Relaxed structures: Sc2GaY2N5

A uniaxial stress strained Sc2GaY2N5 along [100]. Positive strain is tensile. Indices refer to the conventional cell of the ordered crystal (I4/mmm). The atoms and the rest of the lattice relaxed, so that the only stress is the imposed one.

Sc2GaY2N5 (I4/mmm), unstable to distortion according to a learned potential, relaxed in PBEsol (VASP):
{"group": "I4/mmm", "cell": {"a": 3.309, "c": 22.506}, "sites": [["Ga", "2a", 0, 0, 0], ["N", "2b", 0, 0, 0.5], ["N", "4e", 0, 0, 0.0904], ["N", "4e", 0, 0, 0.3055], ["Sc", "4e", 0, 0, 0.4088], ["Y", "4e", 0, 0, 0.1947]]}

Sc2GaY2N5 (I4/mmm), unstable to distortion according to a learned potential, relaxed in LAK (VASP):
{"group": "I4/mmm", "cell": {"a": 3.359, "c": 22.842}, "sites": [["Ga", "2a", 0, 0, 0], ["N", "2b", 0, 0, 0.5], ["N", "4e", 0, 0, 0.0893], ["N", "4e", 0, 0, 0.306], ["Sc", "4e", 0, 0, 0.4096], ["Y", "4e", 0, 0, 0.1942]]}

Sc2GaY2N5 (I4/mmm), -0.5% uniaxial strain along [100], relaxed in PBEsol (VASP):
{"group": "Immm", "cell": {"a": 3.293, "b": 3.311, "c": 22.534}, "sites": [["Ga", "2a", 0, 0, 0], ["N", "2c", 0, 0, 0.5], ["N", "4i", 0, 0, 0.0904], ["N", "4i", 0, 0, 0.3055], ["Sc", "4i", 0, 0, 0.4088], ["Y", "4i", 0, 0, 0.1947]]}

Sc2GaY2N5 (I4/mmm), -0.5% uniaxial strain along [100], relaxed in LAK (VASP):
{"group": "Immm", "cell": {"a": 3.343, "b": 3.361, "c": 22.876}, "sites": [["Ga", "2a", 0, 0, 0], ["N", "2c", 0, 0, 0.5], ["N", "4i", 0, 0, 0.0894], ["N", "4i", 0, 0, 0.306], ["Sc", "4i", 0, 0, 0.4096], ["Y", "4i", 0, 0, 0.1942]]}

Sc2GaY2N5 (I4/mmm), +0.5% uniaxial strain along [100], relaxed in PBEsol (VASP):
{"group": "Immm", "cell": {"a": 3.307, "b": 3.326, "c": 22.477}, "sites": [["Ga", "2a", 0, 0, 0], ["N", "2c", 0, 0, 0.5], ["N", "4i", 0, 0, 0.0903], ["N", "4i", 0, 0, 0.3055], ["Sc", "4i", 0, 0, 0.4088], ["Y", "4i", 0, 0, 0.1947]]}

Sc2GaY2N5 (I4/mmm), +0.5% uniaxial strain along [100], relaxed in LAK (VASP):
{"group": "Immm", "cell": {"a": 3.358, "b": 3.376, "c": 22.81}, "sites": [["Ga", "2a", 0, 0, 0], ["N", "2c", 0, 0, 0.5], ["N", "4i", 0, 0, 0.0893], ["N", "4i", 0, 0, 0.306], ["Sc", "4i", 0, 0, 0.4096], ["Y", "4i", 0, 0, 0.1942]]}

Sc2GaY2N5 (I4/mmm), +1% uniaxial strain along [100], relaxed in PBEsol (VASP):
{"group": "Immm", "cell": {"a": 3.305, "b": 3.342, "c": 22.447}, "sites": [["Ga", "2a", 0, 0, 0], ["N", "2c", 0, 0, 0.5], ["N", "4i", 0, 0, 0.0902], ["N", "4i", 0, 0, 0.3055], ["Sc", "4i", 0, 0, 0.4088], ["Y", "4i", 0, 0, 0.1947]]}

Sc2GaY2N5 (I4/mmm), +1% uniaxial strain along [100], relaxed in LAK (VASP):
{"group": "Immm", "cell": {"a": 3.357, "b": 3.393, "c": 22.777}, "sites": [["Ga", "2a", 0, 0, 0], ["N", "2c", 0, 0, 0.5], ["N", "4i", 0, 0, 0.0893], ["N", "4i", 0, 0, 0.306], ["Sc", "4i", 0, 0, 0.4096], ["Y", "4i", 0, 0, 0.1942]]}

Sc2GaY2N5 (I4/mmm), +1% uniaxial strain along [100], other dimensions held, relaxed in PBEsol (VASP):
{"group": "Immm", "cell": {"a": 3.309, "b": 3.342, "c": 22.505}, "sites": [["Ga", "2a", 0, 0, 0], ["N", "2c", 0, 0, 0.5], ["N", "4i", 0, 0, 0.0902], ["N", "4i", 0, 0, 0.3056], ["Sc", "4i", 0, 0, 0.4089], ["Y", "4i", 0, 0, 0.1946]]}

Sc2GaY2N5 (I4/mmm), +1% uniaxial strain along [100], other dimensions held, relaxed in LAK (VASP):
{"group": "Immm", "cell": {"a": 3.359, "b": 3.393, "c": 22.843}, "sites": [["Ga", "2a", 0, 0, 0], ["N", "2c", 0, 0, 0.5], ["N", "4i", 0, 0, 0.0892], ["N", "4i", 0, 0, 0.306], ["Sc", "4i", 0, 0, 0.4097], ["Y", "4i", 0, 0, 0.1942]]}
